RhCu7 (P2/m)

RhCu7 was built from AgCu7 (P2/m) by replacing Ag by Rh.

How was it computed?
Structure relaxed by PBEsol in the program VASP. Relaxed separately: the machine-learned potential PET-OMat-S.

Computing times, on virtual CPUs of a shared AMD EPYC server
Method | k-points | One run
PBEsol (VASP) | 9×16×5 | not given
r2SCAN (VASP) | 9×16×5 | not given
PET-OMat-S | n/a | under 1 s on 1 CPU
PBEsol+DMFT (w2dynamics) | 14×8×4 | 6.8 min on 16 CPUs
One run is the wall time to compute the 8-atom cell from scratch, at fixed geometry with those k-points, plus any analysis of its bands, orbitals and charges, which differs between methods. DMFT's k-points and times are for primitive cells, which can have fewer atoms, and one run covers its bands and all the iterations of its loop.

The density of states is a broadened average over interpolated bands, and can be 20% or more from the value at the Fermi level itself.

What does the calculation predict?
Property | Method and value
Formation energy (eV/atom) | PBEsol gives 0.024, PET-OMat-S gives 0.017
Volume per atom (Å³) | PBEsol gives 11.71, PET-OMat-S gives 12.18
Bulk modulus (GPa) | PET-OMat-S gives 154
Density of states at E_F (states/eV per atom) | PBEsol gives 0.50

It has no band gap in PBEsol, and the states at the Fermi level are mainly Rh d and Cu d. The tight-binding model GFN1-xTB disagrees on the volume per atom, giving 13.88 Å³. Dynamical mean-field theory (PBEsol+DMFT in w2dynamics; U = 4.5 eV and J = 0.67 eV on Rh d) describes the paramagnet at 600 K. Such results depend on U and J. The paramagnet is a Fermi liquid. It has a mass enhancement of 1.1 and no large unscreened d moment.

What is known of its stability?
At 0 K, PET-OMat-S finds no imaginary vibration in a supercell of 64 atoms. In PBEsol it is unstable against its elements.

Where are the atoms?
The crystal is monoclinic (P2/m). Its primitive cell in POSCAR format:
RhCu7
1.0
4.3919 0 -0.01
0 2.5667 0
-1.5805 0 8.3156
Cu Rh
7 1
Direct
0 0 0
0.5 0.5 0
0 0.5 0.5
0.2461 0 0.7541
0.7539 0 0.2459
0.2497 0.5 0.245
0.7503 0.5 0.755
0.5 0 0.5